Al5GaPAs2Sb3 (Cm)

Al5GaPAs2Sb3 was modelled from Ga6PAs2Sb3 (Cm; itself made from GaAs by substitution) by replacing 83.3% of the Ga by Al in an ordered pattern.

How was it computed?
HSE06: hybrid DFT (VASP), gave the structure
r2SCAN: meta-GGA DFT (VASP), relaxed for itself

Computing times, on virtual CPUs of a shared Intel Xeon server
Method | k-points | One run
HSE06 (VASP) | 3×3×1 | 7.3 min on 2 CPUs
r2SCAN (VASP) | 7×7×3 | 3.5 min on 8 CPUs
mBEEF (VASP) | 7×7×3 | 8.2 min on 2 CPUs
One run is the wall time to compute the 12-atom cell from scratch, at fixed geometry with those k-points, plus any analysis of its bands, orbitals and charges, which differs between methods. Semilocal runs correct the energies, forces and stresses of HSE06 (VASP) for a coarse k-mesh, and a single run's time leaves them out.

Spin-orbit coupling is left out of the properties listed below, though the crystal holds Sb. The formation energy's elemental references include orthorhombic P. The HSE06 k-mesh is coarse, which can put its gap about 0.1 eV off.

What does the calculation predict?
Property | Method and value
Band gap (eV) | HSE06 gives 1.45, r2SCAN gives 1.06
Formation energy (eV/atom) | HSE06 gives −0.413, r2SCAN gives −0.396
Volume per atom (Å³) | HSE06 gives 25.45, r2SCAN gives 25.54

In HSE06 the gap is direct; the valence edge is mainly Sb p. Local-orbital LDA in the program GPAW disagrees on the band gap, giving 0.58 eV. PBEsol in the program VASP disagrees on the formation energy, giving −0.243 eV/atom.

What is known of its stability?
At 0 K, the machine-learned potential MACE-MPA-0 finds no imaginary vibration in a supercell of 48 atoms. Its HSE06 energy of mixing from Ga6PAs2Sb3 and Al6PAs2Sb3 in the Cm structure is +8 meV/atom.

Where are the atoms?
The crystal is monoclinic (Cm). Its primitive cell in POSCAR format:
Al5GaPAs2Sb3
1.0
6.8964 -2.0804 0.0028
6.8964 2.0804 0.0028
-5.0112 0 10.6413
P Al Ga As Sb
1 5 1 2 3
Direct
0.1643 0.1643 0.7025
0.012 0.012 0.0123
0.3321 0.3321 0.1808
0.6577 0.6577 0.3252
0.3212 0.3212 0.6672
0.6665 0.6665 0.8134
0.0102 0.0102 0.5021
0.502 0.502 0.3779
0.1673 0.1673 0.2153
0.8322 0.8322 0.538
0.5022 0.5022 0.873
0.8323 0.8323 0.0424